Relaxed structures: In3Ga2PAs4

Shear strain was applied to In3Ga2PAs4 between [001] and [010]. The strain is the decrease of the right angle between them, in hundredths of a radian. Indices refer to the conventional cell of the ordered crystal (Imm2). On the tetragonal axes of the simpler crystal in which P and As aren't told apart, [001] is of the type <001> and [010] is of the type <100>. Only the atoms relaxed in the strained cells.

In3Ga2PAs4 (Imm2), +2.25% shear strain between [001] and [010], relaxed in PBE (Quantum ESPRESSO):
{"group": "Cm", "cell": {"a": 30.14, "b": 4.21, "c": 4.222, "beta": 96.76}, "sites": [["As", "2a", 0.0978, 0.5, 0.5958], ["As", "2a", 0.1903, 0, 0.1852], ["As", "2a", 0.2978, 0.5, 0.7934], ["As", "2a", 0.405, 0, 0.4031], ["Ga", "2a", 0.0515, 0.5, 0.0535], ["Ga", "2a", 0.1443, 0, 0.6429], ["In", "2a", 0.2444, 0.5, 0.2452], ["In", "2a", 0.3516, 0, 0.855], ["In", "2a", 0.4586, 0.5, 0.4656], ["P", "2a", 0.0088, 0, 0.0103]]}

In3Ga2PAs4 (Imm2), +4.5% shear strain between [001] and [010], relaxed in PBE (Quantum ESPRESSO):
{"group": "Cm", "cell": {"a": 30.051, "b": 4.21, "c": 4.223, "beta": 95.49}, "sites": [["As", "2a", 0.0978, 0.5, 0.5938], ["As", "2a", 0.1904, 0, 0.18], ["As", "2a", 0.2979, 0.5, 0.7889], ["As", "2a", 0.4051, 0, 0.4013], ["Ga", "2a", 0.0514, 0.5, 0.0555], ["Ga", "2a", 0.1442, 0, 0.6416], ["In", "2a", 0.2443, 0.5, 0.2459], ["In", "2a", 0.3515, 0, 0.8585], ["In", "2a", 0.4585, 0.5, 0.4726], ["P", "2a", 0.0088, 0, 0.0119]]}

In3Ga2PAs4 (Imm2), +6.75% shear strain between [001] and [010], relaxed in PBE (Quantum ESPRESSO):
{"group": "Cm", "cell": {"a": 29.966, "b": 4.21, "c": 4.224, "beta": 94.22}, "sites": [["As", "2a", 0.0978, 0.5, 0.5918], ["As", "2a", 0.1905, 0, 0.1749], ["As", "2a", 0.298, 0.5, 0.7845], ["As", "2a", 0.4052, 0, 0.3996], ["Ga", "2a", 0.0514, 0.5, 0.0575], ["Ga", "2a", 0.1442, 0, 0.6401], ["In", "2a", 0.2443, 0.5, 0.2466], ["In", "2a", 0.3515, 0, 0.8619], ["In", "2a", 0.4585, 0.5, 0.4798], ["P", "2a", 0.0088, 0, 0.0136]]}
